Tetragonal Sr3AsFBr2 from first principles

Sr3AsFBr2 was derived from Sr3AsClBr2 (P4/mmm) by replacing Cl by F.

Structure relaxed by r2SCAN in a DFT program. Relaxed separately: the hybrid HSE06, PBEsol and the machine-learned potential PET-MAD-S 1.6.

Computing times, on virtual CPUs of a shared AMD EPYC server
Method | k-points | One run
r2SCAN | 4×4×4 | 26 s on 1 CPU
PBEsol | 4×4×4 | 18 s on 1 CPU
HSE06 | 3×3×3 | 37 s on 1 CPU
PET-MAD-S 1.6 | n/a | under 1 s on 1 CPU
One run is the wall time to compute the 7-atom cell from scratch, at fixed geometry with those k-points, plus any analysis of its bands, orbitals and charges, which differs between methods. Semilocal runs correct the energies, forces and stresses of HSE06 for a coarse k-mesh, and a single run's time leaves them out.

A machine-learned potential finds that this structure, once disturbed, distorts and gains at least 105 meV per atom. The formation energy's elemental references include the Br2 molecule. The HSE06 k-mesh is coarse, which can put its gap about 0.05 eV off.

The crystal is tetragonal (P4/mmm). Its primitive cell in extended XYZ format, in Å:
7
Lattice="6.0059 0 0 0 6.0059 0 0 0 6.3081" pbc="T T T"
F 3.003 3.003 3.154
As 0 0 3.154
Br 0 3.003 0
Br 3.003 0 0
Sr 0 0 0
Sr 0 3.003 3.154
Sr 3.003 0 3.154

At 0 K, r2SCAN finds it unstable, with imaginary vibration at the zone centre (down to 156i cm⁻¹).

Band gap (eV): r2SCAN gives 1.90, HSE06 gives 2.35, PBEsol gives 1.39
Formation energy (eV/atom): r2SCAN gives −2.353, HSE06 gives −2.223, PBEsol gives −2.103, PET-MAD-S 1.6 gives −2.376
Volume per atom (Å³): r2SCAN gives 32.51, HSE06 gives 32.68, PBEsol gives 31.43, PET-MAD-S 1.6 gives 32.54
Bulk modulus (GPa): HSE06 gives 33, PBEsol gives 34, PET-MAD-S 1.6 gives 32
Harmonic-mean electron mass (m_e): r2SCAN gives 0.414, HSE06 gives 0.412, PBEsol gives 0.376
Harmonic-mean hole mass (m_e): r2SCAN gives 0.44, HSE06 gives 0.43, PBEsol gives 0.37

In r2SCAN the gap is direct; the valence edge is mainly As p; the conduction edge is mainly Sr d.